Relaxed structures: Ba2ScTaO6

One point defect at a time was put into Ba2ScTaO6: O vacancy (next to 2 Sc); Sc-on-Ba antisite; H interstitial. The perfect cell has 30 atoms. Its lattice was held, and the atoms relaxed.

Ba2ScTaO6 (P4/mmm), relaxed in PBE (VASP):
{"group": "P4/mmm", "cell": {"a": 4.139, "c": 8.423}, "sites": [["Ba", "2h", 0.5, 0.5, 0.2705], ["O", "2e", 0, 0.5, 0.5], ["O", "2f", 0, 0.5, 0], ["O", "2g", 0, 0, 0.2332], ["Sc", "1b", 0, 0, 0.5], ["Ta", "1a", 0, 0, 0]]}

A neutral O vacancy (next to 2 Sc) in Ba2ScTaO6 (P4/mmm), 30-atom cell, spin-polarized, relaxed in PBE (VASP):
{"group": "P2/m", "cell": {"a": 5.854, "b": 8.423, "c": 9.255, "beta": 108.43}, "sites": [["Ba", "2l", 0.5, 0.2592, 0.5], ["Ba", "4o", 0.1624, 0.258, 0.8312], ["O", "1a", 0, 0, 0], ["O", "1b", 0, 0.5, 0], ["O", "1d", 0.5, 0, 0], ["O", "2k", 0, 0.2356, 0.5], ["O", "2m", 0.167, 0, 0.3325], ["O", "2m", 0.3334, 0, 0.6666], ["O", "2n", 0.1842, 0.5, 0.342], ["O", "2n", 0.324, 0.5, 0.6816], ["O", "4o", 0.3367, 0.2371, 0.1634], ["Sc", "1f", 0, 0.5, 0.5], ["Sc", "2n", 0.3275, 0.5, 0.1755], ["Ta", "1c", 0, 0, 0.5], ["Ta", "2m", 0.3342, 0, 0.1656]]}

A neutral Sc-on-Ba antisite in Ba2ScTaO6 (P4/mmm), 30-atom cell, relaxed in PBE (VASP):
{"group": "Cmm2", "cell": {"a": 5.854, "b": 17.561, "c": 8.423}, "sites": [["Ba", "2b", 0, 0.5, 0.2286], ["Ba", "4e", 0, 0.165, 0.7453], ["Ba", "4e", 0, 0.1686, 0.2524], ["O", "2a", 0, 0, 0.2438], ["O", "2a", 0, 0, 0.7685], ["O", "4c", 0.25, 0.25, 0.008], ["O", "4c", 0.25, 0.25, 0.501], ["O", "4e", 0, 0.3306, 0.7686], ["O", "4e", 0, 0.3353, 0.2415], ["O", "8f", 0.2301, 0.4238, 0.5223], ["O", "8f", 0.2477, 0.0843, 0.006], ["Sc", "2a", 0, 0, 0.4964], ["Sc", "2b", 0, 0.5, 0.6231], ["Sc", "4e", 0, 0.3299, 0.4996], ["Ta", "2a", 0, 0, 0.9953], ["Ta", "4e", 0, 0.335, 0.999]]}

A neutral H interstitial in Ba2ScTaO6 (P4/mmm), 30-atom cell, spin-polarized, relaxed in PBE (VASP):
{"group": "Cmmm", "cell": {"a": 5.854, "b": 17.561, "c": 8.423}, "sites": [["Ba", "4l", 0, 0.5, 0.2811], ["Ba", "8n", 0, 0.1664, 0.2691], ["H", "2b", 0, 0.5, 0], ["O", "4e", 0.25, 0.25, 0], ["O", "4f", 0.25, 0.25, 0.5], ["O", "4k", 0, 0, 0.2333], ["O", "8n", 0, 0.3331, 0.2334], ["O", "8p", 0.2447, 0.0853, 0], ["O", "8q", 0.2495, 0.0836, 0.5], ["Sc", "2d", 0, 0, 0.5], ["Sc", "4j", 0, 0.3323, 0.5], ["Ta", "2a", 0, 0, 0], ["Ta", "4i", 0, 0.3331, 0]]}
